Computed properties of K2HfF4Br2 (C2/m)

This crystal was modelled from K2HfF4Cl2 (C2/m) by replacing Cl by Br.

The DFT code relaxed the cell in r2SCAN, with the DFT code's soft PAW datasets, plane waves to 500 eV, Gaussian smearing of 0.02 eV. That geometry also served for the hybrid HSE06. A copy was also relaxed with PBEsol.

Computing times, on virtual CPUs of a shared AMD EPYC server
Method | k-points | One run
r2SCAN | 5×5×5 | 76 s on 1 CPU
PBEsol | 5×5×5 | 48 s on 1 CPU
r2SCAN+SOC | 5×5×5 | 80 s on 2 CPUs
DD-PBE0 | 3×3×3 | 66 s on 1 CPU
HSE06 | 3×3×3 | 66 s on 1 CPU
One run is the wall time to compute the 9-atom cell from scratch, at fixed geometry with those k-points, plus any analysis of its bands, orbitals and charges, which differs between methods. One run of DD-PBE0 leaves out the run for its permittivity. Semilocal runs correct the energies, forces and stresses of HSE06 for a coarse k-mesh, and a single run's time leaves them out.

An atom moved by 1.1 Å as the cell relaxed, so its bonds may not be those that it was built with. The cell's proportions changed by 53% as it relaxed. The formation energy's elemental references include the Br2 molecule. The HSE06 k-mesh is coarse, which can put its gap about 0.05 eV off.

data_K2HfF4Br2
_symmetry_space_group_name_H-M 'C2/m'
_symmetry_Int_Tables_number 12
_cell_length_a 15.824
_cell_length_b 5.684
_cell_length_c 5.545
_cell_angle_alpha 90
_cell_angle_beta 105.17
_cell_angle_gamma 90
loop_
_atom_site_label
_atom_site_fract_x
_atom_site_fract_y
_atom_site_fract_z
F1 0.4785 0.2525 0.2282
Br1 0.1689 0 0.2483
K1 0.3879 0 0.4715
Hf1 0 0 0

At 0 K, r2SCAN finds it unstable, with imaginary vibration at the zone centre (down to 29i cm⁻¹), though PBEsol finds no imaginary vibration at the zone centre.

Band gap (eV): r2SCAN gives 5.86, HSE06 gives 6.46, PBEsol gives 5.19
Formation energy (eV/atom): r2SCAN gives −3.108, PBEsol gives −2.862
Volume per atom (Å³): r2SCAN gives 26.74, PBEsol gives 26.65
Mean static permittivity: r2SCAN gives 5.2, PBEsol gives 5.8

In r2SCAN the gap is nearly direct; the valence edge is mainly Br p. The hybrid DD-PBE0 in a DFT program disagrees on the band gap, giving 8.87 eV.